Zr2HgAl (I4/mmm)

Zr2HgAl was modelled from Zr2ZnAl (P4/mmm) by replacing Zn by Hg, then relaxing it anew from a structure of space group I4/mmm.

Method
The geometry is from r2SCAN (VASP, 450 eV cutoff) under symmetry constraints. Single-point runs followed with RPA@r2SCAN (VASP). Values from PBEsol (GPAW) and the machine-learned potential PET-OMat-S follow a separate relaxation.

Computing times, on virtual CPUs of a shared Intel Xeon server
Method | k-points | One run
r2SCAN (VASP) | 12×12×12 | not given
PBEsol (GPAW) | 12×12×12 | 5 min on 2 CPUs
RPA@r2SCAN (VASP) | n/a | not given
PET-OMat-S | n/a | under 1 s on 1 CPU
One run is the wall time to compute the 4-atom cell from scratch, at fixed geometry with those k-points, plus any analysis of its bands, orbitals and charges, which differs between methods. The RPA's time for a cell covers about twenty starts of its program, on the primitive cell and several k-meshes, which count as one run.

The RPA's numerical error is about 5 meV per atom in a crystal with a clear gap and 15 in one without, or at times three times that, so it doesn't resolve smaller differences. The Fermi velocity is from interpolated bands, which at times puts it 10 to 20% too low. The density of states is a broadened average over interpolated bands, and can be 20% or more from the value at the Fermi level itself.

Structure
Tetragonal, I4/mmm (No. 139), with a = 4.358 Å, c = 8.495 Å
Al 2b (0, 0, 1/2)
Hg 2a (0, 0, 0)
Zr 4d (0, 1/2, 1/4)

Properties
Property | r2SCAN | PBEsol | RPA@r2SCAN | PET-OMat-S
Formation energy (eV/atom) | −0.349 | −0.386 | −0.343 | −0.296
Volume per atom (Å³) | 20.16 | 19.58 | n/a | 20.37
Bulk modulus (GPa) | n/a | n/a | n/a | 99
Density of states at E_F (states/eV per atom) | 0.71 | 0.75 | n/a | n/a
Mean Fermi velocity (10⁵ m/s) | 4.4 | 4.3 | n/a | n/a

It has no band gap in r2SCAN, and the states at the Fermi level are mainly Zr d.

Stability
At 0 K, PET-OMat-S finds no imaginary vibration in a supercell of 32 atoms. In r2SCAN another structure, of space group P4/mmm, lies 38 meV/atom lower. In RPA@r2SCAN (VASP), at the r2SCAN geometry, another structure, of space group P4/mmm, lies 33 meV/atom lower.